Sc6AsP2Se3 (C2/m)

Sc6AsP2Se3 was built from Sc2AsSe (P4/mmm) by replacing 66.7% of the As by P in an ordered pattern.

How was it computed?
The geometry is from r2SCAN (500 eV cutoff) under symmetry constraints. Values from PBEsol and the machine-learned potential PET-MAD-S 1.6 follow a separate relaxation.

Computing times, on virtual CPUs of a shared AMD EPYC server
Method | k-points | One run
r2SCAN | 6×6×4 | 82 s on 1 CPU
PBEsol | 6×6×4 | 51 s on 1 CPU
PET-MAD-S 1.6 | n/a | under 1 s on 1 CPU
One run is the wall time to compute the 12-atom cell from scratch, at fixed geometry with those k-points, plus any analysis of its bands, orbitals and charges, which differs between methods.

The formation energy's elemental references include orthorhombic P. The density of states is a broadened average over interpolated bands, and can be 20% or more from the value at the Fermi level itself.

What does the calculation predict?
Property | r2SCAN | PBEsol | PET-MAD-S 1.6
Formation energy (eV/atom) | −1.804 | −1.646 | −1.764
Volume per atom (Å³) | 19.76 | 19.07 | 19.82
Bulk modulus (GPa) | n/a | 98 | 87
Density of states within 0.4 eV of E_F (states/eV per atom) | 0.40 | 0.39 | n/a
Shear modulus (GPa) | n/a | 62 | 55
Debye temperature from elasticity (K) | n/a | 450 | 426

It has no band gap in r2SCAN, and the states at the Fermi level are mainly Sc d.

What is known of its stability?
At 0 K, r2SCAN finds no imaginary vibration at the zone centre.

Where are the atoms?
The crystal is monoclinic (C2/m). Its primitive cell in fractional coordinates:
a, b, c = 5.402, 6.622, 7.646 Å; α, β, γ = 73.35°, 90°, 114.07°
Sc 0 0 0
Sc 0.329 0.658 0.3297
Sc 0.671 0.342 0.6703
Sc 0.6699 0.3398 0.1604
Sc 0 0 0.5
Sc 0.3301 0.6602 0.8396
P 0.8346 0.6693 0.8334
P 0.1654 0.3307 0.1666
As 0.5 0 0.5
Se 0.8332 0.6664 0.3332
Se 0.1668 0.3336 0.6668
Se 0.5 0 0